Relaxed structures: Ni4Al

In Ni4Al, one Al atom in 6 was replaced by Si, Sn or Pb. All runs used one cell of 30 atoms, in which the atoms and the lattice relaxed.

Ni4Al (C2/m), relaxed in r2SCAN:
{"group": "C2/m", "cell": {"a": 7.812, "b": 3.557, "c": 5.524, "beta": 134.95}, "sites": [["Al", "2a", 0, 0, 0], ["Ni", "4i", 0.0975, 0.5, 0.7944], ["Ni", "4i", 0.197, 0, 0.5995]]}

Ni4Al (C2/m), relaxed in PBEsol:
{"group": "C2/m", "cell": {"a": 7.802, "b": 3.549, "c": 5.517, "beta": 134.96}, "sites": [["Al", "2a", 0, 0, 0], ["Ni", "4i", 0.0975, 0.5, 0.7943], ["Ni", "4i", 0.1969, 0, 0.5994]]}

Ni4Al (C2/m), relaxed in r2SCAN+rVV10:
{"group": "C2/m", "cell": {"a": 7.79, "b": 3.546, "c": 5.509, "beta": 134.96}, "sites": [["Al", "2a", 0, 0, 0], ["Ni", "4i", 0.0975, 0.5, 0.7944], ["Ni", "4i", 0.197, 0, 0.5995]]}

Ni4Al (C2/m), relaxed in HSE06:
{"group": "C2/m", "cell": {"a": 7.805, "b": 3.566, "c": 5.518, "beta": 134.98}, "sites": [["Al", "2a", 0, 0, 0], ["Ni", "4i", 0.0978, 0.5, 0.7959], ["Ni", "4i", 0.1983, 0, 0.6005]]}

Si substituting for Al in Ni4Al (C2/m), 1 in 6, relaxed in r2SCAN:
{"group": "C2/m", "cell": {"a": 7.793, "b": 10.662, "c": 7.789, "beta": 90.0}, "sites": [["Al", "2d", 0, 0.5, 0.5], ["Al", "4g", 0, 0.3354, 0], ["Al", "4h", 0, 0.1666, 0.5], ["Ni", "4i", 0.1002, 0.5, 0.2001], ["Ni", "4i", 0.1015, 0, 0.7059], ["Ni", "4i", 0.1995, 0, 0.4005], ["Ni", "4i", 0.2064, 0.5, 0.8978], ["Ni", "8j", 0.1012, 0.1661, 0.1981], ["Ni", "8j", 0.104, 0.3334, 0.7005], ["Ni", "8j", 0.1988, 0.1656, 0.8991], ["Ni", "8j", 0.1999, 0.3329, 0.3957], ["Si", "2a", 0, 0, 0]]}

Si substituting for Al in Ni4Al (C2/m), 1 in 6, relaxed in PBEsol:
{"group": "C2/m", "cell": {"a": 7.785, "b": 10.636, "c": 7.781, "beta": 90.0}, "sites": [["Al", "2d", 0, 0.5, 0.5], ["Al", "4g", 0, 0.3352, 0], ["Al", "4h", 0, 0.1666, 0.5], ["Ni", "4i", 0.1004, 0.5, 0.7999], ["Ni", "4i", 0.1017, 0, 0.2944], ["Ni", "4i", 0.1996, 0, 0.5998], ["Ni", "4i", 0.2061, 0.5, 0.1023], ["Ni", "8j", 0.1013, 0.166, 0.8018], ["Ni", "8j", 0.104, 0.3334, 0.2994], ["Ni", "8j", 0.1988, 0.1656, 0.1011], ["Ni", "8j", 0.1999, 0.333, 0.6043], ["Si", "2a", 0, 0, 0]]}

Si substituting for Al in Ni4Al (C2/m), 1 in 6, relaxed in r2SCAN+rVV10:
{"group": "C2/m", "cell": {"a": 7.772, "b": 10.629, "c": 7.768, "beta": 90.0}, "sites": [["Al", "2d", 0, 0.5, 0.5], ["Al", "4g", 0, 0.3354, 0], ["Al", "4h", 0, 0.1666, 0.5], ["Ni", "4i", 0.1003, 0.5, 0.7999], ["Ni", "4i", 0.1016, 0, 0.2943], ["Ni", "4i", 0.1996, 0, 0.5996], ["Ni", "4i", 0.2062, 0.5, 0.1023], ["Ni", "8j", 0.1012, 0.1661, 0.8018], ["Ni", "8j", 0.104, 0.3334, 0.2995], ["Ni", "8j", 0.1988, 0.1656, 0.101], ["Ni", "8j", 0.1999, 0.3329, 0.6043], ["Si", "2a", 0, 0, 0]]}

Si substituting for Al in Ni4Al (C2/m), 1 in 6, relaxed in HSE06:
{"group": "C2/m", "cell": {"a": 7.784, "b": 10.691, "c": 7.778, "beta": 90.02}, "sites": [["Al", "2d", 0, 0.5, 0.5], ["Al", "4g", 0, 0.3353, 0], ["Al", "4h", 0, 0.1668, 0.5], ["Ni", "4i", 0.099, 0.5, 0.1988], ["Ni", "4i", 0.1008, 0, 0.7063], ["Ni", "4i", 0.1984, 0, 0.4019], ["Ni", "4i", 0.2065, 0.5, 0.8985], ["Ni", "8j", 0.1004, 0.1662, 0.1979], ["Ni", "8j", 0.1034, 0.3335, 0.6998], ["Ni", "8j", 0.1984, 0.1656, 0.9001], ["Ni", "8j", 0.1994, 0.333, 0.3963], ["Si", "2a", 0, 0, 0]]}

Sn substituting for Al in Ni4Al (C2/m), 1 in 6, relaxed in r2SCAN:
{"group": "C2/m", "cell": {"a": 7.868, "b": 10.751, "c": 7.86, "beta": 90.07}, "sites": [["Al", "2d", 0, 0.5, 0.5], ["Al", "4g", 0, 0.3326, 0], ["Al", "4h", 0, 0.1668, 0.5], ["Ni", "4i", 0.1042, 0.5, 0.2025], ["Ni", "4i", 0.1046, 0, 0.6913], ["Ni", "4i", 0.1913, 0.5, 0.8958], ["Ni", "4i", 0.2026, 0, 0.3955], ["Ni", "8j", 0.1009, 0.3333, 0.6991], ["Ni", "8j", 0.1055, 0.1693, 0.2055], ["Ni", "8j", 0.2006, 0.3334, 0.3996], ["Ni", "8j", 0.2039, 0.1695, 0.8939], ["Sn", "2a", 0, 0, 0]]}

Sn substituting for Al in Ni4Al (C2/m), 1 in 6, relaxed in PBEsol:
{"group": "C2/m", "cell": {"a": 7.856, "b": 10.723, "c": 7.849, "beta": 90.06}, "sites": [["Al", "2d", 0, 0.5, 0.5], ["Al", "4g", 0, 0.3327, 0], ["Al", "4h", 0, 0.1668, 0.5], ["Ni", "4i", 0.1041, 0.5, 0.2024], ["Ni", "4i", 0.1047, 0, 0.6918], ["Ni", "4i", 0.1917, 0.5, 0.8956], ["Ni", "4i", 0.2025, 0, 0.3956], ["Ni", "8j", 0.1011, 0.3332, 0.6992], ["Ni", "8j", 0.1054, 0.1692, 0.2054], ["Ni", "8j", 0.2006, 0.3334, 0.3994], ["Ni", "8j", 0.2038, 0.1694, 0.894], ["Sn", "2a", 0, 0, 0]]}

Sn substituting for Al in Ni4Al (C2/m), 1 in 6, relaxed in r2SCAN+rVV10:
{"group": "C2/m", "cell": {"a": 7.844, "b": 10.718, "c": 7.837, "beta": 90.07}, "sites": [["Al", "2d", 0, 0.5, 0.5], ["Al", "4g", 0, 0.3326, 0], ["Al", "4h", 0, 0.1668, 0.5], ["Ni", "4i", 0.1043, 0.5, 0.2025], ["Ni", "4i", 0.1046, 0, 0.6915], ["Ni", "4i", 0.1914, 0.5, 0.8958], ["Ni", "4i", 0.2026, 0, 0.3954], ["Ni", "8j", 0.1009, 0.3333, 0.6991], ["Ni", "8j", 0.1055, 0.1693, 0.2055], ["Ni", "8j", 0.2006, 0.3334, 0.3995], ["Ni", "8j", 0.2038, 0.1695, 0.8939], ["Sn", "2a", 0, 0, 0]]}

Sn substituting for Al in Ni4Al (C2/m), 1 in 6, relaxed in HSE06:
{"group": "C2/m", "cell": {"a": 7.859, "b": 10.779, "c": 7.848, "beta": 90.08}, "sites": [["Al", "2d", 0, 0.5, 0.5], ["Al", "4g", 0, 0.333, 0], ["Al", "4h", 0, 0.1669, 0.5], ["Ni", "4i", 0.1033, 0, 0.6908], ["Ni", "4i", 0.1036, 0.5, 0.2024], ["Ni", "4i", 0.1909, 0.5, 0.8973], ["Ni", "4i", 0.2022, 0, 0.3961], ["Ni", "8j", 0.1003, 0.3333, 0.6987], ["Ni", "8j", 0.1043, 0.1693, 0.2047], ["Ni", "8j", 0.2001, 0.3333, 0.4003], ["Ni", "8j", 0.2033, 0.1693, 0.8951], ["Sn", "2a", 0, 0, 0]]}

Pb substituting for Al in Ni4Al (C2/m), 1 in 6, relaxed in r2SCAN:
{"group": "C2/m", "cell": {"a": 7.889, "b": 10.788, "c": 7.881, "beta": 90.13}, "sites": [["Al", "2d", 0, 0.5, 0.5], ["Al", "4g", 0, 0.3323, 0], ["Al", "4h", 0, 0.1671, 0.5], ["Ni", "4i", 0.105, 0, 0.6872], ["Ni", "4i", 0.1052, 0.5, 0.2035], ["Ni", "4i", 0.1871, 0.5, 0.8952], ["Ni", "4i", 0.2037, 0, 0.3947], ["Ni", "8j", 0.1002, 0.3333, 0.6987], ["Ni", "8j", 0.1063, 0.1705, 0.2083], ["Ni", "8j", 0.2008, 0.3335, 0.4006], ["Ni", "8j", 0.2056, 0.1709, 0.8924], ["Pb", "2a", 0, 0, 0]]}

Pb substituting for Al in Ni4Al (C2/m), 1 in 6, relaxed in PBEsol:
{"group": "C2/m", "cell": {"a": 7.876, "b": 10.758, "c": 7.87, "beta": 90.11}, "sites": [["Al", "2d", 0, 0.5, 0.5], ["Al", "4g", 0, 0.3323, 0], ["Al", "4h", 0, 0.167, 0.5], ["Ni", "4i", 0.1051, 0.5, 0.2033], ["Ni", "4i", 0.1053, 0, 0.6879], ["Ni", "4i", 0.1878, 0.5, 0.8951], ["Ni", "4i", 0.2035, 0, 0.3948], ["Ni", "8j", 0.1004, 0.3333, 0.6988], ["Ni", "8j", 0.1062, 0.1703, 0.208], ["Ni", "8j", 0.2007, 0.3335, 0.4004], ["Ni", "8j", 0.2055, 0.1707, 0.8926], ["Pb", "2a", 0, 0, 0]]}

Pb substituting for Al in Ni4Al (C2/m), 1 in 6, relaxed in r2SCAN+rVV10:
{"group": "C2/m", "cell": {"a": 7.865, "b": 10.754, "c": 7.857, "beta": 90.12}, "sites": [["Al", "2d", 0, 0.5, 0.5], ["Al", "4g", 0, 0.3322, 0], ["Al", "4h", 0, 0.1671, 0.5], ["Ni", "4i", 0.105, 0, 0.6875], ["Ni", "4i", 0.1052, 0.5, 0.2035], ["Ni", "4i", 0.1874, 0.5, 0.8953], ["Ni", "4i", 0.2036, 0, 0.3947], ["Ni", "8j", 0.1002, 0.3333, 0.6987], ["Ni", "8j", 0.1063, 0.1704, 0.2082], ["Ni", "8j", 0.2008, 0.3335, 0.4006], ["Ni", "8j", 0.2055, 0.1708, 0.8925], ["Pb", "2a", 0, 0, 0]]}

Pb substituting for Al in Ni4Al (C2/m), 1 in 6, relaxed in HSE06:
{"group": "C2/m", "cell": {"a": 7.878, "b": 10.818, "c": 7.867, "beta": 90.14}, "sites": [["Al", "2d", 0, 0.5, 0.5], ["Al", "4g", 0, 0.3327, 0], ["Al", "4h", 0, 0.1672, 0.5], ["Ni", "4i", 0.1035, 0, 0.6867], ["Ni", "4i", 0.1047, 0.5, 0.2036], ["Ni", "4i", 0.1868, 0.5, 0.897], ["Ni", "4i", 0.2034, 0, 0.3952], ["Ni", "8j", 0.0997, 0.3334, 0.6983], ["Ni", "8j", 0.105, 0.1704, 0.2074], ["Ni", "8j", 0.2003, 0.3334, 0.4012], ["Ni", "8j", 0.205, 0.1706, 0.8938], ["Pb", "2a", 0, 0, 0]]}
